Relaxed structures: BaZn2P2

Films of BaZn2P2 with (101) faces were cut to different thicknesses. Each has the bulk's composition, and bare surfaces. The in-plane lattice was held at the bulk's, and all atoms relaxed.

BaZn2P2 (I4/mmm), relaxed in PBEsol (GPAW):
{"group": "I4/mmm", "cell": {"a": 3.97, "c": 13.022}, "sites": [["Ba", "2a", 0, 0, 0], ["P", "4e", 0, 0, 0.3611], ["Zn", "4d", 0, 0.5, 0.25]]}

The (101) surface of BaZn2P2 (I4/mmm), 3.8 Å film, relaxed in PBEsol (GPAW):
5
Lattice="3.9703 0 0 -1.9851 6.8068 0 0 0 15.7444" pbc="T T F"
P 1.985 0.948 6.741
Zn 0 2.126 7.022
Ba 1.985 5.649 7.872
Zn 1.985 2.365 8.722
P 0 3.544 9.003

The (101) surface of BaZn2P2 (I4/mmm), 7.6 Å film, relaxed in PBEsol (GPAW):
10
Lattice="3.9703 0 0 -1.9851 6.8068 0 0 0 19.5472" pbc="T T F"
P 1.985 1.026 6.549
Zn 0 2.127 6.979
Ba 1.985 5.734 7.978
Zn 1.985 1.881 8.826
P 0 3.352 9.105
P 0 6.788 10.442
Zn 0 1.452 10.721
Ba 1.985 4.406 11.569
Zn 1.985 1.207 12.568
P 0 2.307 12.999

The (101) surface of BaZn2P2 (I4/mmm), 11.4 Å film, relaxed in PBEsol (GPAW):
15
Lattice="3.9703 0 0 -1.9851 6.8068 0 0 0 23.3501" pbc="T T F"
P 1.985 1.074 6.542
Zn 0 2.155 7.009
Ba 1.985 5.729 7.935
Zn 1.985 1.934 8.825
P 0 3.386 9.149
P 1.985 0.001 10.362
Zn 0 1.423 10.686
Ba 1.985 4.491 11.675
Zn 1.985 0.753 12.664
P 0 2.175 12.988
P 0 5.596 14.201
Zn 0 0.241 14.525
Ba 1.985 3.253 15.415
Zn 1.985 0.021 16.341
P 0 1.102 16.808
